Relaxed structures: AgAuTe

Films of AgAuTe with (001) faces were cut to different thicknesses. Each has the bulk's composition, and bare surfaces. Indices refer to the conventional cell of the ordered crystal (C2/m). The in-plane lattice was held at the bulk's, and all atoms relaxed.

AgAuTe (C2/m), relaxed in r2SCAN (doubtful: it relaxed to a cell whose proportions differ from the given one's by over 8%):
{"group": "C2/m", "cell": {"a": 7.76, "b": 7.217, "c": 5.508, "beta": 98.3}, "sites": [["Ag", "4i", 0.0519, 0.5, 0.7577], ["Au", "4f", 0.25, 0.25, 0.5], ["Te", "4i", 0.1897, 0, 0.8223]]}

The (001) surface of AgAuTe (C2/m), 5.6 Å film, relaxed in PBEsol:
6
Lattice="5.0164 0 0 -0.626 4.9772 0 0 0 16.6665" pbc="T T F"
Te 0.8 3.719 6.355
Ag 2.766 1.985 6.916
Au 0.096 2.128 8.333
Au 2.291 4.616 8.333
Ag 2.443 2.27 9.75
Te 4.408 0.536 10.311

The (001) surface of AgAuTe (C2/m), 5.6 Å film, relaxed in r2SCAN:
6
Lattice="5.2969 0.1413 0 -0.5208 5.2731 0 0 0 16.6665" pbc="T T F"
Te 1.097 3.846 6.451
Ag 3.077 2.099 6.952
Au 0.161 2.264 8.333
Au 2.549 4.972 8.333
Ag 2.543 2.571 9.714
Te 4.523 0.824 10.215

The (001) surface of AgAuTe (C2/m), 11.1 Å film, relaxed in PBEsol:
12
Lattice="5.0164 0 0 -0.626 4.9772 0 0 0 22.2167" pbc="T T F"
Te 0.775 3.741 6.322
Ag 2.746 2.003 6.996
Au 0.105 2.219 8.366
Au 2.202 4.596 8.366
Ag 2.538 2.186 9.837
Te 4.686 0.291 10.111
Te 1.341 3.242 12.105
Ag 3.489 1.347 12.38
Au 0.906 1.314 13.851
Au 3.2 3.915 13.851
Ag 3.281 1.53 15.221
Te -0.391 4.77 15.894

The (001) surface of AgAuTe (C2/m), 11.1 Å film, relaxed in r2SCAN:
12
Lattice="5.2969 0.1413 0 -0.5208 5.2731 0 0 0 22.2167" pbc="T T F"
Te 1.228 3.73 6.422
Ag 3.194 1.996 7.08
Au 0.342 2.18 8.344
Au 2.656 4.803 8.344
Ag 2.774 2.367 9.851
Te 4.928 0.467 10.066
Te 1.536 3.459 12.15
Ag 3.69 1.559 12.366
Au 0.825 1.604 13.873
Au 3.287 4.396 13.873
Ag 3.27 1.929 15.136
Te 5.235 0.196 15.795

The (001) surface of AgAuTe (C2/m), 16.7 Å film, relaxed in PBEsol:
18
Lattice="5.0164 0 0 -0.626 4.9772 0 0 0 27.767" pbc="T T F"
Te 0.766 3.749 6.323
Ag 2.736 2.012 7.013
Au 0.1 2.233 8.37
Au 2.187 4.599 8.37
Ag 2.531 2.192 9.865
Te 4.646 0.326 10.128
Te 1.29 3.287 12.074
Ag 3.485 1.351 12.451
Au 0.915 1.406 13.884
Au 3.11 3.894 13.884
Ag 3.36 1.461 15.316
Te -0.087 4.502 15.693
Te 2.199 2.485 17.639
Ag 4.314 0.619 17.902
Au 1.729 0.578 19.397
Au 4.032 3.19 19.397
Ag 4.11 0.8 20.754
Te 0.437 4.04 21.444

The (001) surface of AgAuTe (C2/m), 16.7 Å film, relaxed in r2SCAN:
18
Lattice="5.2969 0.1413 0 -0.5208 5.2731 0 0 0 27.767" pbc="T T F"
Te 1.341 3.631 6.473
Ag 3.308 1.895 7.143
Au 0.467 2.072 8.393
Au 2.778 4.693 8.393
Ag 2.902 2.254 9.917
Te 5.025 0.381 10.127
Te 1.626 3.38 12.141
Ag 3.81 1.453 12.485
Au 1.005 1.52 13.884
Au 3.393 4.227 13.884
Ag 3.498 1.728 15.282
Te -0.136 4.934 15.626
Te 2.282 2.801 17.64
Ag 4.405 0.928 17.85
Au 1.544 0.968 19.374
Au 4.009 3.762 19.374
Ag 3.999 1.286 20.624
Te 0.149 4.682 21.294

The (001) surface of AgAuTe (C2/m), 22.2 Å film, relaxed in PBEsol:
24
Lattice="5.0164 0 0 -0.626 4.9772 0 0 0 33.3173" pbc="T T F"
Te 0.744 3.769 6.332
Ag 2.714 2.031 7.021
Au 0.079 2.252 8.378
Au 2.166 4.618 8.378
Ag 2.508 2.212 9.876
Te 4.623 0.347 10.137
Te 1.264 3.31 12.081
Ag 3.47 1.364 12.464
Au 0.905 1.428 13.889
Au 3.087 3.901 13.889
Ag 3.354 1.466 15.337
Te -0.133 4.542 15.709
Te 2.155 2.524 17.608
Ag 4.31 0.623 17.98
Au 1.743 0.662 19.428
Au 3.951 3.166 19.428
Ag 4.194 0.725 20.854
Te 0.758 3.756 21.236
Te 3.04 1.743 23.181
Ag -0.487 4.855 23.441
Au -0.145 2.449 24.94
Au 1.943 4.815 24.94
Ag 4.95 0.058 26.297
Te 1.278 3.298 26.985
